Tetragonal TaSbSe5 from first principles

TaSbSe5 was built from TaNbO5 (I4mm; itself made from Ta2O5 by substitution) by replacing Nb by Sb, then replacing O by Se.

How was it computed?
VASP relaxed the cell in PBEsol, with PBE PAW potentials (Se, Sb, Ta_pv), a 520 eV cutoff, Gaussian smearing of 0.1 eV.

Computing times, on virtual CPUs of a shared server
Method | k-points | One run
PBEsol (VASP) | 7×7×7 | 2.8 min on 4 CPUs
SCAN (VASP) | 7×7×7 | 8.3 min on 4 CPUs
One run is the wall time to compute the 7-atom cell from scratch, at fixed geometry with those k-points, plus any analysis of its bands, orbitals and charges, which differs between methods.

The cell's proportions changed by 30% as it relaxed. A machine-learned potential finds that this structure, once disturbed, distorts and gains at least 301 meV per atom. The density of states is a broadened average over interpolated bands, and can be 20% or more from the value at the Fermi level itself.

Where are the atoms?
The crystal is tetragonal (I4mm). Its primitive cell in JSON:
{"lattice_angstrom": [[-3.2509, 3.2509, 7.4026], [3.2509, -3.2509, 7.4026], [3.2509, 3.2509, -7.4026]], "species": ["Se", "Se", "Se", "Se", "Se", "Sb", "Ta"], "fractional": [[0.0429, 0.0429, 0.0], [0.4955, 0.9599, 0.0], [0.9599, 0.4955, 0.0], [0.9599, 0.9599, 0.4644], [0.4955, 0.4955, 0.5356], [0.845, 0.845, 0.0], [0.2013, 0.2013, 0.0]]}

What does the calculation predict?
Formation energy (eV/atom): PBEsol gives 0.093
Volume per atom (Å³): PBEsol gives 44.70
Density of states at E_F (states/eV per atom): PBEsol gives 0.43

It has no band gap in PBEsol, and the states at the Fermi level are mainly Se p. Local-orbital PBE in the program CP2K disagrees on the volume per atom, giving 48.44 Å³. The machine-learned potential SevenNet-l3i5 has no result, as it relaxes the crystal to another structure.

What is known of its stability?
In PBEsol it is unstable against its elements.